Relaxed structures: Y

In pure Y, every Y atom was replaced by La or Lu. Each began in the structure of Y, and the atoms and the lattice relaxed within its symmetry.

Lu (Fm-3m), relaxed in PBEsol (VASP) (doubtful):
{"group": "Fm-3m", "cell": {"a": 4.795}, "sites": [["Lu", "4b", 0, 0, 0.5]]}
